Relaxed structures: LaAuAs

In LaAuAs, one As atom in 8 was replaced by Si or Sn. All runs used one cell of 24 atoms, in which the atoms and the lattice relaxed.

LaAuAs (P63/mmc), relaxed in r2SCAN+SOC:
{"group": "P6_3/mmc", "cell": {"a": 4.387, "c": 8.578}, "sites": [["As", "2d", "1/3", "2/3", 0.75], ["Au", "2c", "1/3", "2/3", 0.25], ["La", "2a", 0, 0, 0]]}

Si substituting for As in LaAuAs (P63/mmc), 1 in 8, relaxed in r2SCAN:
{"group": "P-6m2", "cell": {"a": 8.796, "c": 8.559}, "sites": [["As", "1f", "2/3", "1/3", 0.5], ["As", "3j", 0.0062, 0.5031, 0], ["As", "3k", 0.1668, 0.3336, 0.5], ["Au", "1b", 0, 0, 0.5], ["Au", "1e", "2/3", "1/3", 0], ["Au", "3j", 0.1576, 0.3152, 0], ["Au", "3k", 0.0009, 0.5005, 0.5], ["La", "2h", "1/3", "2/3", 0.2463], ["La", "6n", 0.3353, 0.1676, 0.2487], ["Si", "1a", 0, 0, 0]]}

Si substituting for As in LaAuAs (P63/mmc), 1 in 8, relaxed in PBEsol:
{"group": "P-6m2", "cell": {"a": 8.751, "c": 8.338}, "sites": [["As", "1b", 0, 0, 0.5], ["As", "3j", 0.339, 0.1695, 0], ["As", "3k", 0.5001, 0.0002, 0.5], ["Au", "1a", 0, 0, 0], ["Au", "1d", "1/3", "2/3", 0.5], ["Au", "3j", 0.0165, 0.5082, 0], ["Au", "3k", 0.3343, 0.1672, 0.5], ["La", "2i", "2/3", "1/3", 0.2465], ["La", "6n", 0.1656, 0.3312, 0.249], ["Si", "1c", "1/3", "2/3", 0]]}

Si substituting for As in LaAuAs (P63/mmc), 1 in 8, relaxed in r2SCAN+SOC:
{"group": "P-6m2", "cell": {"a": 8.763, "c": 8.586}, "sites": [["As", "1b", 0, 0, 0.5], ["As", "3j", 0.3391, 0.1695, 0], ["As", "3k", 0.5001, 0.0001, 0.5], ["Au", "1a", 0, 0, 0], ["Au", "1d", "1/3", "2/3", 0.5], ["Au", "3j", 0.0176, 0.5088, 0], ["Au", "3k", 0.3342, 0.1671, 0.5], ["La", "2i", "2/3", "1/3", 0.2466], ["La", "6n", 0.1657, 0.3314, 0.2486], ["Si", "1c", "1/3", "2/3", 0]]}

Si substituting for As in LaAuAs (P63/mmc), 1 in 8, relaxed in HSE06:
{"group": "P-6m2", "cell": {"a": 8.76, "c": 8.574}, "sites": [["As", "1c", "1/3", "2/3", 0], ["As", "3j", 0.333, 0.1665, 0], ["As", "3k", 0.164, 0.328, 0.5], ["Au", "1d", "1/3", "2/3", 0.5], ["Au", "1e", "2/3", "1/3", 0], ["Au", "3j", 0.1663, 0.3327, 0], ["Au", "3k", 0.3497, 0.1749, 0.5], ["La", "2g", 0, 0, 0.2534], ["La", "6n", 0.0016, 0.5008, 0.2513], ["Si", "1f", "2/3", "1/3", 0.5]]}

Sn substituting for As in LaAuAs (P63/mmc), 1 in 8, relaxed in r2SCAN:
{"group": "P-6m2", "cell": {"a": 8.888, "c": 8.542}, "sites": [["As", "1c", "1/3", "2/3", 0], ["As", "3j", 0.3339, 0.1669, 0], ["As", "3k", 0.1665, 0.3331, 0.5], ["Au", "1d", "1/3", "2/3", 0.5], ["Au", "1e", "2/3", "1/3", 0], ["Au", "3j", 0.1655, 0.331, 0], ["Au", "3k", 0.3261, 0.1631, 0.5], ["La", "2g", 0, 0, 0.2507], ["La", "6n", 0.0083, 0.5042, 0.249], ["Sn", "1f", "2/3", "1/3", 0.5]]}

Sn substituting for As in LaAuAs (P63/mmc), 1 in 8, relaxed in PBEsol:
{"group": "P-6m2", "cell": {"a": 8.845, "c": 8.311}, "sites": [["As", "1d", "1/3", "2/3", 0.5], ["As", "3j", 0.1668, 0.3335, 0], ["As", "3k", 0.334, 0.167, 0.5], ["Au", "1c", "1/3", "2/3", 0], ["Au", "1f", "2/3", "1/3", 0.5], ["Au", "3j", 0.3254, 0.1627, 0], ["Au", "3k", 0.1656, 0.3311, 0.5], ["La", "2g", 0, 0, 0.2496], ["La", "6n", 0.0078, 0.5039, 0.2515], ["Sn", "1e", "2/3", "1/3", 0]]}

Sn substituting for As in LaAuAs (P63/mmc), 1 in 8, relaxed in r2SCAN+SOC:
{"group": "P-6m2", "cell": {"a": 8.85, "c": 8.582}, "sites": [["As", "1c", "1/3", "2/3", 0], ["As", "3j", 0.3339, 0.167, 0], ["As", "3k", 0.1666, 0.3332, 0.5], ["Au", "1d", "1/3", "2/3", 0.5], ["Au", "1e", "2/3", "1/3", 0], ["Au", "3j", 0.1656, 0.3313, 0], ["Au", "3k", 0.3256, 0.1628, 0.5], ["La", "2g", 0, 0, 0.2505], ["La", "6n", 0.008, 0.504, 0.2491], ["Sn", "1f", "2/3", "1/3", 0.5]]}

Sn substituting for As in LaAuAs (P63/mmc), 1 in 8, relaxed in HSE06:
{"group": "P-6m2", "cell": {"a": 8.847, "c": 8.574}, "sites": [["As", "1f", "2/3", "1/3", 0.5], ["As", "3j", 0, 0.5, 0], ["As", "3k", 0.1665, 0.333, 0.5], ["Au", "1b", 0, 0, 0.5], ["Au", "1e", "2/3", "1/3", 0], ["Au", "3j", 0.1706, 0.3412, 0], ["Au", "3k", 0.0019, 0.5009, 0.5], ["La", "2h", "1/3", "2/3", 0.2498], ["La", "6n", 0.3418, 0.1709, 0.2507], ["Sn", "1a", 0, 0, 0]]}
